Relaxed structures: SiGe5N8

The amount of Ce in SiGe5N8 was varied, by putting it in place of one Ge atom (site 3 of 5) in cells of 28 and 14 atoms. In each cell the atoms and the lattice relaxed.

Ce substituting for Ge (site 3 of 5) in SiGe5N8 (Pm), 10% Ce, relaxed in r2SCAN (VASP):
28
Lattice="0 -6.2119 0 4.139 0 6.8711 -8.2713 3.106 -0.0303" pbc="T T T"
N -5.711 -3.882 0.096
N -5.711 -0.777 0.096
Ge -5.561 -2.329 1.138
Ge -5.685 0.776 1.121
Ge -2.28 -2.329 1.497
N -1.221 -3.722 1.854
N -1.221 -0.937 1.854
Ce -2.431 0.776 1.876
N 1.237 -5.435 2.335
N -4.029 -2.329 2.266
N 1.229 -2.329 2.366
N -4.437 0.776 2.422
Ge 0.328 -3.849 2.757
Ge 0.328 -0.81 2.757
Ge -4.328 -2.329 4.135
Ge -4.477 0.776 4.24
N -0.118 -3.873 4.538
N -0.118 -0.786 4.538
N -5.232 -0.818 4.743
N -2.569 0.776 4.716
N -5.232 2.371 4.743
N -2.548 -2.329 4.788
Si -1.72 -3.87 5.22
Si -1.72 -0.789 5.22
Ge 1.377 -3.912 5.638
Ge 1.377 -0.747 5.638
N 1.358 -2.329 6.594
N 1.263 0.776 6.583

Ce substituting for Ge (site 3 of 5) in SiGe5N8 (Pm), 10% Ce, relaxed in PBEsol (VASP):
28
Lattice="0 -6.2074 0 4.141 0 6.8625 -8.2731 3.1037 -0.0316" pbc="T T T"
N -5.715 -3.879 0.086
N -5.715 -0.777 0.086
Ge -5.549 -2.328 1.125
Ge -5.672 0.776 1.106
Ge -2.276 -2.328 1.508
N -1.21 -3.723 1.845
N -1.21 -0.932 1.845
Ce -2.419 0.776 1.897
N 1.258 -5.431 2.335
N -4.029 -2.328 2.264
N 1.251 -2.328 2.369
N -4.429 0.776 2.414
Ge 0.343 -3.847 2.749
Ge 0.343 -0.809 2.749
Ge -4.345 -2.328 4.128
Ge -4.494 0.776 4.231
N -0.114 -3.871 4.528
N -0.114 -0.784 4.528
N -5.243 -0.818 4.748
N -2.578 0.776 4.694
N -5.243 2.37 4.748
N -2.557 -2.328 4.765
Si -1.726 -3.868 5.197
Si -1.726 -0.788 5.197
Ge 1.367 -3.911 5.644
Ge 1.367 -0.744 5.644
N 1.338 -2.328 6.599
N 1.248 0.776 6.602

Ce substituting for Ge (site 3 of 5) in SiGe5N8 (Pm), 10% Ce, relaxed in PBE (CP2K):
28
Lattice="0 -6.2795 0 4.1892 0 6.9553 -8.3855 3.1398 -0.0224" pbc="T T T"
N -5.793 -3.926 0.087
N -5.793 -0.784 0.087
Ge -5.634 -2.355 1.15
Ge -5.781 0.785 1.129
Ge -2.286 -2.355 1.522
N -1.246 -3.786 1.881
N -1.246 -0.924 1.881
Ce -2.511 0.785 1.917
N -4.077 -2.355 2.296
N 1.271 -5.495 2.377
N 1.246 -2.355 2.399
N -4.52 0.785 2.461
Ge 0.324 -3.894 2.786
Ge 0.324 -0.816 2.786
Ge -4.391 -2.355 4.193
Ge -4.551 0.785 4.311
N -0.119 -3.913 4.595
N -0.119 -0.796 4.595
N -2.572 -2.355 4.837
N -5.304 -0.828 4.828
N -2.597 0.785 4.762
N -5.304 2.398 4.828
Si -1.739 -3.912 5.276
Si -1.739 -0.798 5.276
Ge 1.39 -3.959 5.718
Ge 1.39 -0.751 5.718
N 1.362 -2.355 6.687
N 1.266 0.785 6.678

Ce substituting for Ge (site 3 of 5) in SiGe5N8 (Pm), 20% Ce, relaxed in r2SCAN (VASP):
14
Lattice="0.0813 -3.0707 0.0408 -4.1764 0.2017 -7.0735 8.3122 -0.2238 0.0515" pbc="T T T"
N -1.508 -0.492 -6.868
Ge -1.493 -2.029 -5.756
Ce 1.533 -0.181 -5.514
N 2.9 -1.6 -4.808
N -0.028 -1.853 -4.602
N 5.451 -2.461 -4.497
Ge 4.417 -0.95 -4.117
Ge -0.172 -2.049 -2.749
N 4.009 -0.663 -2.334
N -1.08 -0.512 -2.244
N 1.599 -2.207 -1.98
Si 2.428 -0.671 -1.572
Ge 5.571 -0.648 -1.377
N 5.618 -2.154 -0.311

Ce substituting for Ge (site 3 of 5) in SiGe5N8 (Pm), 20% Ce, relaxed in PBEsol (VASP):
14
Lattice="0.0754 -3.0628 0.0398 -4.1573 0.1917 -7.0498 8.2998 -0.2078 0.0363" pbc="T T T"
N -1.473 -0.487 -6.85
Ge -1.472 -2.02 -5.739
Ce 1.536 -0.221 -5.513
N 2.903 -1.681 -4.797
N -0.004 -1.848 -4.59
N 5.458 -2.429 -4.495
Ge 4.399 -0.919 -4.136
Ge -0.177 -2.04 -2.743
N 4 -0.637 -2.348
N -1.08 -0.507 -2.227
N 1.586 -2.187 -1.973
Si 2.422 -0.652 -1.577
Ge 5.556 -0.624 -1.386
N 5.602 -2.128 -0.303

Ce substituting for Ge (site 3 of 5) in SiGe5N8 (Pm), 20% Ce, relaxed in PBE (CP2K):
14
Lattice="0.0737 -3.1086 0.0431 -4.2824 0.1952 -7.1516 8.4506 -0.2017 0.0953" pbc="T T T"
N -1.612 -0.512 -6.952
Ge -1.543 -2.065 -5.828
Ce 1.566 -0.159 -5.506
N 2.992 -1.505 -4.913
N -0.052 -1.884 -4.655
N 5.554 -2.449 -4.459
Ge 4.503 -0.916 -4.124
Ge -0.232 -2.097 -2.769
N 4.051 -0.673 -2.327
N -1.132 -0.538 -2.233
N 1.609 -2.246 -2.031
Si 2.441 -0.693 -1.593
Ge 5.615 -0.663 -1.321
N 5.663 -2.187 -0.246
